Relaxed structures: Zn2SSe

Biaxial strain was applied to Zn2SSe in the (110) plane. Positive strain is tensile. The atoms and the rest of the lattice relaxed, so that the only stress is the imposed one.

Zn2SSe (I-42d), relaxed in r2SCAN-L (VASP):
{"group": "I-42d", "cell": {"a": 5.541, "c": 11.069}, "sites": [["S", "4b", 0, 0, 0.5], ["Se", "4a", 0, 0, 0], ["Zn", "8d", 0.2328, 0.75, 0.625]]}

Zn2SSe (I-42d), relaxed in BLYP (SIESTA):
{"group": "I-42d", "cell": {"a": 5.669, "c": 11.287}, "sites": [["S", "4b", 0, 0, 0.5], ["Se", "4a", 0, 0, 0], ["Zn", "8d", 0.2316, 0.25, 0.625]]}

Zn2SSe (I-42d), -1% biaxial strain in the (110) plane, relaxed in HSE06 (our DFT code):
{"group": "Fdd2", "cell": {"a": 7.789, "b": 7.927, "c": 11.003}, "sites": [["S", "8a", 0, 0, 0.7494], ["Se", "8a", 0, 0, 0.2491], ["Zn", "16b", 0.0079, 0.2582, 0.1258]]}

Zn2SSe (I-42d), -1% biaxial strain in the (110) plane, relaxed in PBEsol (our DFT code):
{"group": "Fdd2", "cell": {"a": 7.693, "b": 7.833, "c": 10.868}, "sites": [["S", "8a", 0, 0, 0.7493], ["Se", "8a", 0, 0, 0.249], ["Zn", "16b", 0.0083, 0.2586, 0.1258]]}

Zn2SSe (I-42d), -1% biaxial strain in the (110) plane, relaxed in r2SCAN (our DFT code):
{"group": "Fdd2", "cell": {"a": 7.738, "b": 7.876, "c": 10.934}, "sites": [["S", "8a", 0, 0, 0.7507], ["Se", "8a", 0, 0, 0.251], ["Zn", "16b", 0.0081, 0.2416, 0.8742]]}

Zn2SSe (I-42d), -1% biaxial strain in the (110) plane, relaxed in r2SCAN+D4 (our DFT code):
{"group": "Fdd2", "cell": {"a": 7.709, "b": 7.848, "c": 10.893}, "sites": [["S", "8a", 0, 0, 0.7507], ["Se", "8a", 0, 0, 0.251], ["Zn", "16b", 0.0081, 0.2415, 0.8742]]}

Zn2SSe (I-42d), -1% biaxial strain in the (110) plane, relaxed in r2SCAN-L (VASP):
{"group": "Fdd2", "cell": {"a": 7.757, "b": 7.904, "c": 10.959}, "sites": [["S", "8a", 0, 0, 0.7491], ["Se", "8a", 0, 0, 0.249], ["Zn", "16b", 0.0086, 0.2586, 0.1259]]}

Zn2SSe (I-42d), -0.5% biaxial strain in the (110) plane, relaxed in HSE06 (our DFT code):
{"group": "Fdd2", "cell": {"a": 7.828, "b": 7.897, "c": 11.059}, "sites": [["S", "8a", 0, 0, 0.7503], ["Se", "8a", 0, 0, 0.2505], ["Zn", "16b", 0.008, 0.2419, 0.8746]]}

Zn2SSe (I-42d), -0.5% biaxial strain in the (110) plane, relaxed in PBEsol (our DFT code):
{"group": "Fdd2", "cell": {"a": 7.732, "b": 7.801, "c": 10.922}, "sites": [["S", "8a", 0, 0, 0.7503], ["Se", "8a", 0, 0, 0.2505], ["Zn", "16b", 0.0084, 0.2415, 0.8746]]}

Zn2SSe (I-42d), -0.5% biaxial strain in the (110) plane, relaxed in r2SCAN (our DFT code):
{"group": "Fdd2", "cell": {"a": 7.778, "b": 7.846, "c": 10.989}, "sites": [["S", "8a", 0, 0, 0.7497], ["Se", "8a", 0, 0, 0.2495], ["Zn", "16b", 0.0081, 0.2583, 0.1254]]}

Zn2SSe (I-42d), -0.5% biaxial strain in the (110) plane, relaxed in r2SCAN+D4 (our DFT code):
{"group": "Fdd2", "cell": {"a": 7.748, "b": 7.817, "c": 10.948}, "sites": [["S", "8a", 0, 0, 0.7503], ["Se", "8a", 0, 0, 0.2505], ["Zn", "16b", 0.0082, 0.2416, 0.8746]]}

Zn2SSe (I-42d), -0.5% biaxial strain in the (110) plane, relaxed in r2SCAN-L (VASP):
{"group": "Fdd2", "cell": {"a": 7.796, "b": 7.87, "c": 11.014}, "sites": [["S", "8a", 0, 0, 0.7496], ["Se", "8a", 0, 0, 0.2495], ["Zn", "16b", 0.0086, 0.2586, 0.1255]]}

Zn2SSe (I-42d), +0.5% biaxial strain in the (110) plane, relaxed in HSE06 (our DFT code):
{"group": "Fdd2", "cell": {"a": 7.839, "b": 7.907, "c": 11.17}, "sites": [["S", "8a", 0, 0, 0.5003], ["Se", "8a", 0, 0, 0.0004], ["Zn", "16b", 0.0079, 0.2419, 0.6246]]}

Zn2SSe (I-42d), +0.5% biaxial strain in the (110) plane, relaxed in PBEsol (our DFT code):
{"group": "Fdd2", "cell": {"a": 7.742, "b": 7.81, "c": 11.032}, "sites": [["S", "8a", 0, 0, 0.5003], ["Se", "8a", 0, 0, 0.0005], ["Zn", "16b", 0.0083, 0.2415, 0.6246]]}

Zn2SSe (I-42d), +0.5% biaxial strain in the (110) plane, relaxed in r2SCAN (our DFT code):
{"group": "Fdd2", "cell": {"a": 7.788, "b": 7.856, "c": 11.1}, "sites": [["S", "8a", 0, 0, 0.4997], ["Se", "8a", 0, 0, 0.9996], ["Zn", "16b", 0.0081, 0.2583, 0.8754]]}

Zn2SSe (I-42d), +0.5% biaxial strain in the (110) plane, relaxed in r2SCAN+D4 (our DFT code):
{"group": "Fdd2", "cell": {"a": 7.758, "b": 7.826, "c": 11.058}, "sites": [["S", "8a", 0, 0, 0.4997], ["Se", "8a", 0, 0, 0.9995], ["Zn", "16b", 0.0082, 0.2583, 0.8754]]}

Zn2SSe (I-42d), +0.5% biaxial strain in the (110) plane, relaxed in r2SCAN-L (VASP):
{"group": "Fdd2", "cell": {"a": 7.797, "b": 7.874, "c": 11.125}, "sites": [["S", "8a", 0, 0, 0.4995], ["Se", "8a", 0, 0, 0.9995], ["Zn", "16b", 0.0086, 0.2585, 0.8755]]}

Zn2SSe (I-42d), +1% biaxial strain in the (110) plane, relaxed in HSE06 (our DFT code):
{"group": "Fdd2", "cell": {"a": 7.812, "b": 7.946, "c": 11.225}, "sites": [["S", "8a", 0, 0, 0.5006], ["Se", "8a", 0, 0, 0.0008], ["Zn", "16b", 0.0078, 0.2418, 0.6243]]}

Zn2SSe (I-42d), +1% biaxial strain in the (110) plane, relaxed in PBEsol (our DFT code):
{"group": "Fdd2", "cell": {"a": 7.713, "b": 7.849, "c": 11.087}, "sites": [["S", "8a", 0, 0, 0.4994], ["Se", "8a", 0, 0, 0.9991], ["Zn", "16b", 0.0083, 0.2586, 0.8758]]}

Zn2SSe (I-42d), +1% biaxial strain in the (110) plane, relaxed in r2SCAN (our DFT code):
{"group": "Fdd2", "cell": {"a": 7.761, "b": 7.895, "c": 11.155}, "sites": [["S", "8a", 0, 0, 0.4994], ["Se", "8a", 0, 0, 0.9992], ["Zn", "16b", 0.008, 0.2584, 0.8757]]}

Zn2SSe (I-42d), +1% biaxial strain in the (110) plane, relaxed in r2SCAN+D4 (our DFT code):
{"group": "Fdd2", "cell": {"a": 7.73, "b": 7.865, "c": 11.113}, "sites": [["S", "8a", 0, 0, 0.5006], ["Se", "8a", 0, 0, 0.0009], ["Zn", "16b", 0.0081, 0.2416, 0.6243]]}

Zn2SSe (I-42d), +1% biaxial strain in the (110) plane, relaxed in r2SCAN-L (VASP):
{"group": "Fdd2", "cell": {"a": 7.761, "b": 7.913, "c": 11.18}, "sites": [["S", "8a", 0, 0, 0.4992], ["Se", "8a", 0, 0, 0.999], ["Zn", "16b", 0.0085, 0.2586, 0.8759]]}

Zn2SSe (I-42d), +1% biaxial strain in the (110) plane, relaxed in BLYP (SIESTA):
{"group": "Fdd2", "cell": {"a": 7.958, "b": 8.098, "c": 11.404}, "sites": [["S", "8a", 0, 0, 0.4995], ["Se", "8a", 0, 0, 0.9991], ["Zn", "16b", 0.0087, 0.259, 0.8757]]}

Zn2SSe (I-42d), +1% biaxial strain in the (110) plane, other dimensions held, relaxed in HSE06 (our DFT code):
{"group": "Fdd2", "cell": {"a": 7.868, "b": 7.946, "c": 11.225}, "sites": [["S", "8a", 0, 0, 0.5003], ["Se", "8a", 0, 0, 0.0005], ["Zn", "16b", 0.0079, 0.2419, 0.6246]]}

Zn2SSe (I-42d), +1% biaxial strain in the (110) plane, other dimensions held, relaxed in PBEsol (our DFT code):
{"group": "Fdd2", "cell": {"a": 7.771, "b": 7.849, "c": 11.087}, "sites": [["S", "8a", 0, 0, 0.4997], ["Se", "8a", 0, 0, 0.9995], ["Zn", "16b", 0.0083, 0.2585, 0.8754]]}

Zn2SSe (I-42d), +1% biaxial strain in the (110) plane, other dimensions held, relaxed in r2SCAN (our DFT code):
{"group": "Fdd2", "cell": {"a": 7.817, "b": 7.895, "c": 11.155}, "sites": [["S", "8a", 0, 0, 0.4997], ["Se", "8a", 0, 0, 0.9995], ["Zn", "16b", 0.0081, 0.2583, 0.8754]]}

Zn2SSe (I-42d), +1% biaxial strain in the (110) plane, other dimensions held, relaxed in r2SCAN+D4 (our DFT code):
{"group": "Fdd2", "cell": {"a": 7.787, "b": 7.865, "c": 11.113}, "sites": [["S", "8a", 0, 0, 0.5003], ["Se", "8a", 0, 0, 0.0005], ["Zn", "16b", 0.0081, 0.2417, 0.6246]]}

Zn2SSe (I-42d), +1% biaxial strain in the (110) plane, other dimensions held, relaxed in r2SCAN-L (VASP):
{"group": "Fdd2", "cell": {"a": 7.835, "b": 7.913, "c": 11.18}, "sites": [["S", "8a", 0, 0, 0.4996], ["Se", "8a", 0, 0, 0.9995], ["Zn", "16b", 0.0085, 0.2585, 0.8754]]}
